Crystal record: CsBaP (F-43m)

This crystal was built from KBaP (F-43m) by replacing K by Cs.

The geometry is from HSE06 (VASP, 520 eV cutoff) under symmetry constraints. Single-point runs followed with RPA@r2SCAN (VASP). Values from r2SCAN (VASP) and the machine-learned potential PET-OMAD-S follow a separate relaxation.

Computing times, on virtual CPUs of a shared Intel Xeon server
Method | k-points | One run
HSE06 (VASP) | 3×3×3 | not given
r2SCAN (VASP) | 7×7×7 | not given
SCAN (GPAW) | 7×7×7 | 60 s on 2 CPUs
SCAN+rVV10 (VASP) | 7×7×7 | not given
RS-DDH (VASP) | 4×4×4 | not given
RPA@r2SCAN (VASP) | n/a | not given
HSE06+BSE (VASP) | 7×7×7 | not given
PET-OMAD-S | n/a | under 1 s on 1 CPU
One run is the wall time to compute the 3-atom cell from scratch, at fixed geometry with those k-points, plus any analysis of its bands, orbitals and charges, which differs between methods. One run of RS-DDH (VASP) leaves out the run for its permittivity. Semilocal runs correct the energies, forces and stresses of HSE06 (VASP) for a coarse k-mesh, and a single run's time leaves them out. The time of a method with +BSE in its name includes its semilocal bands and screening, but not the run whose gap it borrows. The RPA's time for a cell covers about twenty starts of its program, on the primitive cell and several k-meshes, which count as one run.

The formation energy's elemental references include orthorhombic P. The RPA's numerical error is about 5 meV per atom in a crystal with a clear gap and 15 in one without, or at times three times that, so it doesn't resolve smaller differences. Optical values are for the mean permittivity over polarisations, from direct transitions, broadened by 0.1 eV or more, and lack excitons, local fields and phonons. They have a k-mesh of their own (16×16×16), which can leave them a few per cent off. For HSE06 they come from its own bands, often on a coarser mesh. The onset of absorption is not the band gap. In tests on known crystals, it was typically 23% too low in PBEsol and 8% too low in r2SCAN, but 9% too high with the hybrid HSE06. In tests on transparent crystals, the index at 589 nm was typically 11% too high in PBEsol and 6% too high in r2SCAN, and 3 or 4% off with the hybrid HSE06. The HSE06 k-mesh is coarse, which can put its gap about 0.05 eV off.

Cubic, F-43m (No. 216), with a = 7.938 Å
P 4c (1/4, 1/4, 1/4)
Cs 4a (0, 0, 0)
Ba 4b (0, 0, 1/2)

At 0 K, PBEsol in the program GPAW finds no imaginary vibration at the zone centre, though PET-OMAD-S finds almost no stiffness against one strain.

Band gap (eV): HSE06 gives 1.52, r2SCAN gives 1.19
Formation energy (eV/atom): HSE06 gives −0.604, r2SCAN gives −0.707, RPA@r2SCAN gives −0.678, PET-OMAD-S gives −0.560
Volume per atom (Å³): HSE06 gives 41.69, r2SCAN gives 41.96, PET-OMAD-S gives 39.98
Onset of strong absorption (10 per μm), in eV: HSE06 gives 2.36, r2SCAN gives 1.83
Reflectance at 589 nm (%): HSE06 gives 25.0, r2SCAN gives 30.9
Refractive index at 589 nm: HSE06 gives 2.98, r2SCAN gives 3.21

In HSE06 the gap is indirect; the conduction edge is mainly P s, Ba s and Cs s. Local-orbital BLYP in the program SIESTA disagrees on the volume per atom, giving 45.34 Å³. All-electron WC in the program Elk disagrees on the band gap, giving 0.77 eV.